Crystal record: TaVMoGa4 (I-4m2)

TaVMoGa4 was derived from ZrV2Ga4 (I4/mmm) by replacing 50% of the V by Mo in an ordered pattern, then replacing Zr by Ta.

How was it computed?
Our DFT code relaxed the cell in r2SCAN, with our DFT code's soft PAW datasets, plane waves to 500 eV, Gaussian smearing of 0.1 eV. A copy was also relaxed with the hybrid HSE06 (our DFT code), LDA+SOC (our DFT code) and the machine-learned potential PET-OMAD-S.

Computing times, on virtual CPUs of a shared Intel Xeon server
Method | k-points | One run
r2SCAN (our DFT code) | 10×10×10 | 2.5 min on 1 CPU
r2SCAN (VASP) | 10×10×10 | not given
LDA+SOC (our DFT code) | 10×10×10 | 2.5 min on 4 CPUs
MS0 (VASP) | 10×10×10 | not given
r2SCAN+SOC (our DFT code) | 10×10×10 | 3.1 min on 6 CPUs
HSE06 (our DFT code) | 8×8×8 | 3.4 min on 8 CPUs
PET-OMAD-S | n/a | under 1 s on 1 CPU
One run is the wall time to compute the 7-atom cell from scratch, at fixed geometry with those k-points, plus any analysis of its bands, orbitals and charges, which differs between methods.

HSE06 tends to make a metal's bands too wide and its moments too large, so a GGA is often nearer to measurement. The density of states is a broadened average over interpolated bands, and can be 20% or more from the value at the Fermi level itself. A review of the runs doubts the density of states, as the average over energy may be far from the value at the Fermi level itself, and can even change the other way.

What does the calculation predict?
Property | Method and value
Formation energy (eV/atom) | r2SCAN gives −0.156, HSE06 gives −0.180, LDA+SOC gives −0.167, PET-OMAD-S gives −0.167
Volume per atom (Å³) | r2SCAN gives 15.06, HSE06 gives 15.07, LDA+SOC gives 14.48, PET-OMAD-S gives 14.85
Bulk modulus (GPa) | PET-OMAD-S gives 158
Density of states at E_F (states/eV per atom) | r2SCAN gives 0.64, HSE06 gives 0.46, LDA+SOC gives 0.65

It has no band gap in r2SCAN, and the states at the Fermi level are mainly V d, Ta d and Mo d. It has none in HSE06 either.

What is known of its stability?
At 0 K, PET-OMAD-S finds no imaginary vibration in a supercell of 56 atoms.

Where are the atoms?
The crystal is tetragonal (I-4m2). Its primitive cell in POSCAR format:
TaVMoGa4
1.0
-3.1924 3.1924 2.586
3.1924 -3.1924 2.586
3.1924 3.1924 -2.586
Mo V Ga Ta
1 1 4 1
Direct
0.75 0.25 0.5
0.25 0.75 0.5
0.3026 0.3026 0.6051
0.6974 0.6974 0.3949
0.3026 0.6974 0
0.6974 0.3026 0
0 0 0